Pd7Ni (Fm-3m)

The starting structure is a calculated one from the Alexandria database (agm002227241).

How was it computed?
PBEsol: plane-wave DFT (VASP), gave the structure
r2SCAN: meta-GGA DFT (VASP), relaxed for itself
mBEEF: meta-GGA DFT (VASP), at the PBEsol geometry

Computing times, on virtual CPUs of a shared Intel Xeon server
Method | k-points | One run
PBEsol (VASP) | 9×9×9 | 2.4 min on 4 CPUs
r2SCAN (VASP) | 9×9×9 | 9.7 min on 16 CPUs
mBEEF (VASP) | 9×9×9 | 16 min on 4 CPUs
One run is the wall time to compute the 8-atom cell from scratch, at fixed geometry with those k-points, plus any analysis of its bands, orbitals and charges, which differs between methods.

mBEEF is a meta-GGA that was fitted to molecules, solids and adsorption together. The density of states is a broadened average over interpolated bands, and can be 20% or more from the value at the Fermi level itself. The spins were started parallel.

What does the calculation predict?
Property | PBEsol | r2SCAN | mBEEF
Formation energy (eV/atom) | 0.024 | n/a | n/a
Spin moment per atom (μB) | 0.29 | 0.42 | 0.46
Volume per atom (Å³) | 14.12 | n/a | n/a
Density of states within 0.4 eV of E_F (states/eV per atom) | 1.62 | 1.41 | 1.17

It has no band gap in PBEsol, and the states at the Fermi level are mainly Pd d. With 12×12×12 k-points in place of 9×9×9, PBEsol gives a spin moment per atom of 0.34 μB.

What is known of its stability?
At 0 K, PBEsol finds no imaginary vibration at the zone centre. In PBEsol it is unstable against its elements.

Where are the atoms?
Cubic, Fm-3m (No. 225), with a = 7.673 Å
Ni 4a (0, 0, 0)
Pd 4b (0, 0, 1/2), 24d (0, 1/4, 1/4)